Relaxed structures: CaTlSeCl

In CaTlSeCl, a fraction x of the Se atoms was replaced by S. Every composition used one cell of 12 atoms with 3 of these sites, and the atoms and the lattice relaxed.

CaTlSeCl (R3m), relaxed in rVV10 (our DFT code):
{"group": "R3m", "cell": {"a": 4.204, "c": 23.413}, "sites": [["Ca", "3a", 0, 0, 0.187], ["Cl", "3a", 0, 0, 0.7904], ["Se", "3a", 0, 0, 0.5895], ["Tl", "3a", 0, 0, 0.0059]]}

CaTlSeCl (started in R3m), relaxed in SCAN+rVV10 (VASP):
{"group": "Cm", "cell": {"a": 7.204, "b": 4.162, "c": 8.196, "beta": 107.06}, "sites": [["Ca", "2a", 0.1872, 0, 0.5618], ["Cl", "2a", 0.2916, 0.5, 0.3756], ["Se", "2a", 0.0902, 0.5, 0.7704], ["Tl", "2a", 0.0038, 0, 0.0106]]}

Ca3Tl3Se2SCl3 (Cm), relaxed in rVV10 (our DFT code):
{"group": "Cm", "cell": {"a": 7.212, "b": 12.486, "c": 8.153, "beta": 107.16}, "sites": [["Ca", "2a", 0.1384, 0, 0.4351], ["Ca", "4b", 0.1485, 0.3358, 0.4353], ["Cl", "2a", 0.0375, 0.5, 0.6245], ["Cl", "4b", 0.0455, 0.1684, 0.6308], ["S", "2a", 0.249, 0.5, 0.2475], ["Se", "4b", 0.2418, 0.1668, 0.2251], ["Tl", "2a", 0.3452, 0, 0.9853], ["Tl", "4b", 0.3199, 0.342, 0.985]]}

Ca3Tl3Se2SCl3 (Cm), relaxed in SCAN+rVV10 (VASP):
{"group": "Cm", "cell": {"a": 7.141, "b": 12.376, "c": 8.172, "beta": 107.0}, "sites": [["Ca", "2a", 0.0271, 0.5, 0.5656], ["Ca", "4b", 0.0191, 0.1646, 0.5653], ["Cl", "2a", 0.1291, 0, 0.3783], ["Cl", "4b", 0.1222, 0.3317, 0.374], ["S", "2a", 0.4189, 0.5, 0.755], ["Se", "4b", 0.4257, 0.1668, 0.7769], ["Tl", "2a", 0.3189, 0, 0.0081], ["Tl", "4b", 0.3452, 0.3423, 0.0079]]}

Ca3Tl3Se2SCl3 (Cm), relaxed in LDA (CP2K):
{"group": "Cm", "cell": {"a": 7.034, "b": 12.178, "c": 7.938, "beta": 107.2}, "sites": [["Ca", "2a", 0.0264, 0.5, 0.564], ["Ca", "4b", 0.0186, 0.1651, 0.5637], ["Cl", "2a", 0.1281, 0, 0.3742], ["Cl", "4b", 0.1209, 0.3319, 0.3676], ["S", "2a", 0.4188, 0.5, 0.7555], ["Se", "4b", 0.4258, 0.1667, 0.7779], ["Tl", "2a", 0.3195, 0, 0.0142], ["Tl", "4b", 0.3474, 0.3428, 0.0144]]}

Ca3Tl3SeS2Cl3 (Cm), relaxed in rVV10 (our DFT code):
{"group": "Cm", "cell": {"a": 7.143, "b": 12.368, "c": 8.125, "beta": 107.06}, "sites": [["Ca", "2a", 0.3168, 0.5, 0.4317], ["Ca", "4b", 0.3075, 0.1689, 0.4315], ["Cl", "2a", 0.2146, 0, 0.6325], ["Cl", "4b", 0.2072, 0.3352, 0.6274], ["S", "4b", 0.4138, 0.3334, 0.2418], ["Se", "2a", 0.4062, 0, 0.2178], ["Tl", "2a", 0.4775, 0.5, 0.9872], ["Tl", "4b", 0.0047, 0.324, 0.9872]]}

CaTlSCl (R3m), relaxed in LDA (CP2K):
{"group": "R3m", "cell": {"a": 3.991, "c": 22.611}, "sites": [["Ca", "3a", 0, 0, 0.1902], ["Cl", "3a", 0, 0, 0.7897], ["S", "3a", 0, 0, 0.5894], ["Tl", "3a", 0, 0, 0.0036]]}
